Crystal record: Pt4S3Se3Te2 (Pm)

The starting structure is that of PtSe2 (P-3m1), with 3/8 of the Se replaced by S and 1/4 of the Se replaced by Te in one ordered arrangement.

PBE+D3(BJ): plane-wave DFT (VASP), gave the structure
rSCAN: meta-GGA DFT (VASP), at the PBE+D3(BJ) geometry

Computing times, on virtual CPUs of a shared server
Method | k-points | One run
PBE+D3(BJ) (VASP) | 6×8×2 | 3 min on 2 CPUs
rSCAN (VASP) | 6×8×2 | 5.5 min on 4 CPUs
One run is the wall time to compute the 12-atom cell from scratch, at fixed geometry with those k-points, plus any analysis of its bands, orbitals and charges, which differs between methods.

The density of states is a broadened average over interpolated bands, and can be 20% or more from the value at the Fermi level itself. The formation energy's elemental references include the S8 molecule.

data_Pt4S3Se3Te2
_symmetry_space_group_name_H-M 'Pm'
_symmetry_Int_Tables_number 6
_cell_length_a 4.866
_cell_length_b 3.768
_cell_length_c 13.064
_cell_angle_alpha 90
_cell_angle_beta 90.42
_cell_angle_gamma 90
loop_
_atom_site_label
_atom_site_fract_x
_atom_site_fract_y
_atom_site_fract_z
S1 0.2225 0.5 0.5843
S2 0.7753 0.5 0.4189
S3 0.7192 0 0.6633
Se1 0.2551 0.5 0.0866
Se2 0.7408 0.5 0.9132
Se3 0.7284 0 0.1692
Te1 0.3077 0 0.3393
Te2 0.2783 0 0.8257
Pt1 0.9975 0 0.0006
Pt2 0.0043 0.5 0.2539
Pt3 0.9949 0 0.5049
Pt4 0.9761 0.5 0.7399

Property | PBE+D3(BJ) | rSCAN
Formation energy (eV/atom) | −0.386 | n/a
Volume per atom (Å³) | 19.96 | n/a
Density of states within 0.4 eV of E_F (states/eV per atom) | 0.25 | 0.21

It has no band gap in PBE+D3(BJ). With 8×10×3 k-points in place of 6×8×2, PBE+D3(BJ) gives a density of states within 0.4 eV of E_F of 0.27 states/eV per atom.